Relaxed structures: Bi2InSbTe6

Biaxial strain was applied to a sheet of Bi2InSbTe6 in its plane. Positive strain is tensile. Only the atoms relaxed in the strained cells.

A sheet of Bi2InSbTe6, +0.5% biaxial strain in its plane, relaxed in PBE (GPAW):
10
Lattice="0 -7.551 0 4.3805 0 0 0 0 20.4197" pbc="T T F"
Te 2.19 -6.29 6.502
Te 0 -2.471 6.524
Bi 0 -5.026 8.262
Bi 2.19 -1.243 8.262
Te 2.19 -3.824 10.33
Te 0 -7.475 10.377
In 2.19 -6.315 12.318
Sb 0 -2.548 12.297
Te 0 -5.065 13.854
Te 2.19 -1.273 13.913

A sheet of Bi2InSbTe6, +1% biaxial strain in its plane, relaxed in PBE (GPAW):
10
Lattice="0 -7.5885 0 4.4023 0 0 0 0 20.4197" pbc="T T F"
Te 2.201 -6.323 6.521
Te 0 -2.483 6.544
Bi 0 -5.052 8.271
Bi 2.201 -1.249 8.27
Te 2.201 -3.844 10.329
Te 0 -7.511 10.376
In 2.201 -6.346 12.312
Sb 0 -2.561 12.286
Te 0 -5.089 13.837
Te 2.201 -1.279 13.894

A sheet of Bi2InSbTe6, +1.5% biaxial strain in its plane, relaxed in PBE (GPAW):
10
Lattice="0 -7.6261 0 4.4241 0 0 0 0 20.4197" pbc="T T F"
Te 2.212 -6.356 6.54
Te 0 -2.497 6.564
Bi 0 -5.079 8.28
Bi 2.212 -1.255 8.278
Te 2.212 -3.867 10.328
Te 0 -7.548 10.373
In 2.212 -6.374 12.305
Sb 0 -2.573 12.276
Te 0 -5.113 13.821
Te 2.212 -1.283 13.873
